Relaxed structures: YSe

The amount of P in YSe was varied, by putting it in place of one Se atom in cells of 32, 16 and 8 atoms. In each cell the atoms and the lattice relaxed.

YSe (Fm-3m), relaxed in revPBE (ABINIT):
{"group": "Fm-3m", "cell": {"a": 5.807}, "sites": [["Se", "4a", 0, 0, 0], ["Y", "4b", 0, 0, 0.5]]}

P substituting for Se in YSe (Fm-3m), 6.25% P, relaxed in r2SCAN (VASP):
{"group": "Im-3m", "cell": {"a": 11.514}, "sites": [["P", "2a", 0, 0, 0], ["Se", "6b", 0, 0, 0.5], ["Se", "24h", 0, 0.2503, 0.2503], ["Y", "8c", 0.25, 0.25, 0.25], ["Y", "12d", 0, 0.25, 0.5], ["Y", "12e", 0, 0, 0.2378]]}

P substituting for Se in YSe (Fm-3m), 6.25% P, relaxed in PBE (VASP):
{"group": "Im-3m", "cell": {"a": 11.534}, "sites": [["P", "2a", 0, 0, 0], ["Se", "6b", 0, 0, 0.5], ["Se", "24h", 0, 0.2502, 0.2502], ["Y", "8c", 0.25, 0.25, 0.25], ["Y", "12d", 0, 0.25, 0.5], ["Y", "12e", 0, 0, 0.2379]]}

P substituting for Se in YSe (Fm-3m), 12.5% P, relaxed in r2SCAN (VASP):
{"group": "Fm-3m", "cell": {"a": 11.514}, "sites": [["P", "4a", 0, 0, 0], ["Se", "4b", 0, 0, 0.5], ["Se", "24d", 0, 0.25, 0.25], ["Y", "8c", 0.25, 0.25, 0.25], ["Y", "24e", 0, 0, 0.2362]]}

P substituting for Se in YSe (Fm-3m), 12.5% P, relaxed in PBE (VASP):
{"group": "Fm-3m", "cell": {"a": 11.531}, "sites": [["P", "4a", 0, 0, 0], ["Se", "4b", 0, 0, 0.5], ["Se", "24d", 0, 0.25, 0.25], ["Y", "8c", 0.25, 0.25, 0.25], ["Y", "24e", 0, 0, 0.2364]]}

P substituting for Se in YSe (Fm-3m), 25% P, relaxed in r2SCAN (VASP):
{"group": "Pm-3m", "cell": {"a": 5.735}, "sites": [["P", "1a", 0, 0, 0], ["Se", "3c", 0, 0.5, 0.5], ["Y", "1b", 0.5, 0.5, 0.5], ["Y", "3d", 0, 0, 0.5]]}

P substituting for Se in YSe (Fm-3m), 25% P, relaxed in PBE (VASP):
{"group": "Pm-3m", "cell": {"a": 5.74}, "sites": [["P", "1a", 0, 0, 0], ["Se", "3c", 0, 0.5, 0.5], ["Y", "1b", 0.5, 0.5, 0.5], ["Y", "3d", 0, 0, 0.5]]}

P substituting for Se in YSe (Fm-3m), 25% P, relaxed in revPBE (ABINIT):
{"group": "Pm-3m", "cell": {"a": 5.776}, "sites": [["P", "1a", 0, 0, 0], ["Se", "3c", 0, 0.5, 0.5], ["Y", "1b", 0.5, 0.5, 0.5], ["Y", "3d", 0, 0, 0.5]]}

P substituting for Se in YSe (Fm-3m), 25% P, relaxed in rSCAN (GPAW):
{"group": "Pm-3m", "cell": {"a": 5.728}, "sites": [["P", "1a", 0, 0, 0], ["Se", "3c", 0, 0.5, 0.5], ["Y", "1b", 0.5, 0.5, 0.5], ["Y", "3d", 0, 0, 0.5]]}
